Trigonal Lu2GaTe from first principles

This crystal was derived from La2GaTe (R-3m) by replacing La by Lu.

How was it computed?
Structure relaxed by r2SCAN in our DFT code. Relaxed separately: PBEsol (our DFT code).

Computing times, on virtual CPUs of a shared AMD EPYC server
Method | k-points | One run
r2SCAN (our DFT code) | 9×9×9 | 44 s on 1 CPU
PBEsol (our DFT code) | 9×9×9 | 42 s on 1 CPU
MS2 (GPAW) | 9×9×9 | not given
HSE06 (our DFT code) | 7×7×7 | 40 s on 4 CPUs
HISS (our DFT code) | 7×7×7 | 44 s on 4 CPUs
One run is the wall time to compute the 4-atom cell from scratch, at fixed geometry with those k-points, plus any analysis of its bands, orbitals and charges, which differs between methods.

The plasma energy is the unscreened one, from the bands' slopes on the Fermi surface, which was sampled on a fine grid of its own, and not on the k-mesh. It is not the plasmon's energy, which is shifted by transitions between bands. Among metals that have been measured, Drude fits to optical data mostly come within 10% of such values for simple and noble metals. They are up to about 40% lower for transition metals and their compounds, and lower still for strongly correlated ones. The mean over directions is a root mean square, and can be far from the value in any one direction: here the values in the basal plane and along c differ by a factor of up to 2.2. The resistivity is only the part that phonons cause in a perfect, ordered crystal, by the Boltzmann equation with harmonic phonons and no thermal expansion. In tests, half of 74 compounds measured 1.1 to 2 times r2SCAN's value, or 1.2 to 2.1 times PBEsol's, in part from their defects. A quarter measured more, carbides often several times as much, and a few about a third less than was computed. The mean over directions is the inverse of the mean conductivity, and is near a polycrystal's value.

Where are the atoms?
The crystal is trigonal (R-3m). Its primitive cell in JSON:
{"lattice_angstrom": [[2.0091, 3.4799, 0.0], [-2.0091, 3.4799, 0.0], [0.0, -2.3199, 7.3571]], "species": ["Ga", "Te", "Lu", "Lu"], "fractional": [[0.0, 0.0, 0.0], [0.5, 0.5, 0.5], [0.2569, 0.2569, 0.7706], [0.7431, 0.7431, 0.2294]]}

What does the calculation predict?
Property | r2SCAN | PBEsol
Formation energy (eV/atom) | −0.973 | −0.840
Volume per atom (Å³) | 25.72 | 24.72
Resistivity from phonons at 300 K (mean over directions), in μΩ cm | 39.5 | 35.7
Drude plasma energy (mean over directions), in eV | 3.65 | 3.64

It has no band gap in r2SCAN, and the states at the Fermi level are mainly Lu d and Ga p. It has none in HSE06 or HISS either.

What is known of its stability?
At 0 K, r2SCAN finds no imaginary vibration in a supercell of 256 atoms.